Relaxed structures: Pt6InSb

In Pt6InSb, every Sb atom was replaced by P, As or Bi. Each began in the structure of Pt6InSb, and the atoms and the lattice relaxed within its symmetry.

Pt6InAs (P4/mmm), held on the lattice of Pt6InSb, relaxed in PBE (VASP):
{"group": "P4/mmm", "cell": {"a": 4.062, "c": 8.13}, "sites": [["As", "1a", 0, 0, 0], ["In", "1b", 0, 0, 0.5], ["Pt", "1c", 0.5, 0.5, 0], ["Pt", "1d", 0.5, 0.5, 0.5], ["Pt", "4i", 0, 0.5, 0.2449]]}
